Relaxed structures: TaRhCuGa

Films of TaRhCuGa with (110) faces were cut to different thicknesses. Each has the bulk's composition, and bare surfaces. The in-plane lattice was held at the bulk's, and all atoms relaxed.

The (110) surface of TaRhCuGa (F-43m), 4.3 Å film, relaxed in r2SCAN:
8
Lattice="6.1236 0 0 0 4.33 0 0 0 15.1569" pbc="T T F"
Cu 1.642 0 6.095
Rh 4.383 0 6.346
Ga 0.151 2.165 6.371
Ta 3.009 2.165 6.975
Ta 6.071 0 8.182
Ga 3.213 0 8.786
Rh 1.321 2.165 8.811
Cu 4.703 2.165 9.062

The (110) surface of TaRhCuGa (F-43m), 4.3 Å film, relaxed in PBEsol:
8
Lattice="6.1006 0 0 0 4.3138 0 0 0 15.1569" pbc="T T F"
Cu 1.647 0 6.124
Rh 4.374 0 6.351
Ga 0.109 2.157 6.383
Ta 3.02 2.157 6.977
Ta 6.071 0 8.18
Ga 3.159 0 8.773
Rh 1.324 2.157 8.806
Cu 4.698 2.157 9.033

The (110) surface of TaRhCuGa (F-43m), 6.5 Å film, relaxed in r2SCAN:
12
Lattice="6.1236 0 0 0 4.33 0 0 0 17.3138" pbc="T T F"
Cu 1.418 0 6.241
Ga 6.107 2.165 6.412
Ta 3.017 2.165 6.595
Rh 4.6 0 6.67
Ta 0.093 0 8.657
Ga 3.065 0 8.657
Rh 1.642 2.165 8.657
Cu 4.721 2.165 8.657
Rh 4.6 0 10.644
Ta 3.017 2.165 10.718
Ga 6.107 2.165 10.902
Cu 1.418 0 11.073

The (110) surface of TaRhCuGa (F-43m), 6.5 Å film, relaxed in PBEsol:
12
Lattice="6.1006 0 0 0 4.3138 0 0 0 17.3138" pbc="T T F"
Cu 1.41 0 6.26
Ga 6.083 2.157 6.421
Ta 3.011 2.157 6.601
Rh 4.584 0 6.676
Ta 0.095 0 8.657
Ga 3.048 0 8.657
Rh 1.636 2.157 8.657
Cu 4.7 2.157 8.657
Rh 4.584 0 10.638
Ta 3.011 2.157 10.713
Ga 6.083 2.157 10.893
Cu 1.41 0 11.054

The (110) surface of TaRhCuGa (F-43m), 8.6 Å film, relaxed in r2SCAN:
16
Lattice="6.1236 0 0 0 4.33 0 0 0 19.4707" pbc="T T F"
Cu 1.388 0 6.055
Ga 0.017 2.165 6.487
Rh 4.471 0 6.593
Ta 2.9 2.165 6.613
Ta 0.16 0 8.53
Cu 4.623 2.165 8.634
Ga 3.108 0 8.694
Rh 1.704 2.165 8.796
Rh 4.766 0 10.674
Cu 1.561 0 10.837
Ga 0.046 2.165 10.777
Ta 3.222 2.165 10.941
Ta 5.962 0 12.857
Rh 1.409 2.165 12.878
Ga 3.079 0 12.984
Cu 4.449 2.165 13.415

The (110) surface of TaRhCuGa (F-43m), 8.6 Å film, relaxed in PBEsol:
16
Lattice="6.1006 0 0 0 4.3138 0 0 0 19.4707" pbc="T T F"
Cu 1.384 0 6.088
Ga 0.006 2.157 6.49
Rh 4.466 0 6.61
Ta 2.898 2.157 6.63
Ta 0.16 0 8.531
Cu 4.605 2.157 8.64
Ga 3.088 0 8.696
Rh 1.695 2.157 8.803
Rh 4.746 0 10.668
Cu 1.554 0 10.831
Ga 0.038 2.157 10.775
Ta 3.21 2.157 10.94
Ta 5.948 0 12.841
Rh 1.415 2.157 12.86
Ga 3.056 0 12.981
Cu 4.435 2.157 13.383

The (110) surface of TaRhCuGa (F-43m), 10.8 Å film, relaxed in r2SCAN:
20
Lattice="6.1236 0 0 0 4.33 0 0 0 21.6276" pbc="T T F"
Cu 1.367 0 6.086
Ga 6.088 2.165 6.409
Rh 4.483 0 6.624
Ta 2.902 2.165 6.602
Ta 0.1 0 8.529
Cu 4.709 2.165 8.609
Ga 3.114 0 8.73
Rh 1.63 2.165 8.721
Cu 1.464 0 10.814
Rh 4.715 0 10.814
Ga 0.036 2.165 10.814
Ta 3.172 2.165 10.814
Ga 3.114 0 12.898
Rh 1.63 2.165 12.906
Cu 4.709 2.165 13.018
Ta 0.1 0 13.098
Rh 4.483 0 15.003
Ta 2.902 2.165 15.025
Ga 6.088 2.165 15.219
Cu 1.367 0 15.542

The (110) surface of TaRhCuGa (F-43m), 10.8 Å film, relaxed in PBEsol:
20
Lattice="6.1006 0 0 0 4.3138 0 0 0 21.6276" pbc="T T F"
Cu 1.369 0 6.111
Ga 6.06 2.157 6.428
Rh 4.458 0 6.638
Ta 2.891 2.157 6.629
Ta 0.104 0 8.53
Cu 4.694 2.157 8.611
Ga 3.1 0 8.746
Rh 1.622 2.157 8.738
Cu 1.451 0 10.814
Rh 4.708 0 10.814
Ga 0.032 2.157 10.814
Ta 3.17 2.157 10.814
Ga 3.1 0 12.881
Rh 1.622 2.157 12.89
Cu 4.694 2.157 13.016
Ta 0.104 0 13.097
Rh 4.458 0 14.99
Ta 2.891 2.157 14.998
Ga 6.06 2.157 15.2
Cu 1.369 0 15.516
